Relaxed structures: Ta2MoS2Se4

In Ta2MoS2Se4, every Mo atom was replaced by Zr, Sn or Re. Each began in the structure of Ta2MoS2Se4, and the atoms and the lattice relaxed within its symmetry.

Ta2MoS2Se4 (P3m1), unstable to distortion according to a learned potential, relaxed in LDA (GPAW):
{"group": "P3m1", "cell": {"a": 3.298, "c": 19.206}, "sites": [["Mo", "1a", 0, 0, 0.6518], ["S", "1b", "1/3", "2/3", 0.5739], ["S", "1b", "1/3", "2/3", 0.7294], ["Se", "1a", 0, 0, 0.2455], ["Se", "1a", 0, 0, 0.422], ["Se", "1b", "1/3", "2/3", 0.0899], ["Se", "1b", "1/3", "2/3", 0.9134], ["Ta", "1a", 0, 0, 0.0017], ["Ta", "1b", "1/3", "2/3", 0.3338]]}

Ta2MoS2Se4 (P3m1), unstable to distortion according to a learned potential, relaxed in vdW-DF-cx (SIESTA):
{"group": "P3m1", "cell": {"a": 3.344, "c": 19.47}, "sites": [["Mo", "1a", 0, 0, 0.6523], ["S", "1b", "1/3", "2/3", 0.5744], ["S", "1b", "1/3", "2/3", 0.73], ["Se", "1a", 0, 0, 0.2452], ["Se", "1a", 0, 0, 0.4222], ["Se", "1b", "1/3", "2/3", 0.0897], ["Se", "1b", "1/3", "2/3", 0.9127], ["Ta", "1a", 0, 0, 0.0013], ["Ta", "1b", "1/3", "2/3", 0.3337]]}

Ta2ZrS2Se4 (P3m1), unstable to distortion according to a learned potential, relaxed in LDA (GPAW):
{"group": "P3m1", "cell": {"a": 3.422, "c": 18.866}, "sites": [["S", "1b", "1/3", "2/3", 0.5707], ["S", "1b", "1/3", "2/3", 0.7379], ["Se", "1a", 0, 0, 0.2452], ["Se", "1a", 0, 0, 0.4201], ["Se", "1b", "1/3", "2/3", 0.0876], ["Se", "1b", "1/3", "2/3", 0.9127], ["Ta", "1a", 0, 0, 0.9997], ["Ta", "1b", "1/3", "2/3", 0.3329], ["Zr", "1a", 0, 0, 0.6546]]}

Ta2SnS2Se4 (P3m1), unstable to distortion according to a learned potential, relaxed in LDA (GPAW):
{"group": "P3m1", "cell": {"a": 3.439, "c": 19.029}, "sites": [["S", "1b", "1/3", "2/3", 0.563], ["S", "1b", "1/3", "2/3", 0.7328], ["Se", "1a", 0, 0, 0.2483], ["Se", "1a", 0, 0, 0.4211], ["Se", "1b", "1/3", "2/3", 0.0908], ["Se", "1b", "1/3", "2/3", 0.9178], ["Sn", "1a", 0, 0, 0.6482], ["Ta", "1a", 0, 0, 0.0044], ["Ta", "1b", "1/3", "2/3", 0.3351]]}

Ta2ReS2Se4 (P3m1), unstable to distortion according to a learned potential, relaxed in LDA (GPAW):
{"group": "P3m1", "cell": {"a": 3.33, "c": 18.934}, "sites": [["Re", "1a", 0, 0, 0.6511], ["S", "1b", "1/3", "2/3", 0.5762], ["S", "1b", "1/3", "2/3", 0.7251], ["Se", "1a", 0, 0, 0.2466], ["Se", "1a", 0, 0, 0.4242], ["Se", "1b", "1/3", "2/3", 0.0898], ["Se", "1b", "1/3", "2/3", 0.9122], ["Ta", "1a", 0, 0, 0.0012], ["Ta", "1b", "1/3", "2/3", 0.3352]]}

Ta2ReS2Se4 (P3m1), unstable to distortion according to a learned potential, relaxed in vdW-DF-cx (SIESTA):
{"group": "P3m1", "cell": {"a": 3.37, "c": 19.185}, "sites": [["Re", "1a", 0, 0, 0.6514], ["S", "1b", "1/3", "2/3", 0.5762], ["S", "1b", "1/3", "2/3", 0.726], ["Se", "1a", 0, 0, 0.2468], ["Se", "1a", 0, 0, 0.4253], ["Se", "1b", "1/3", "2/3", 0.0892], ["Se", "1b", "1/3", "2/3", 0.9107], ["Ta", "1a", 0, 0, 0.0001], ["Ta", "1b", "1/3", "2/3", 0.3358]]}
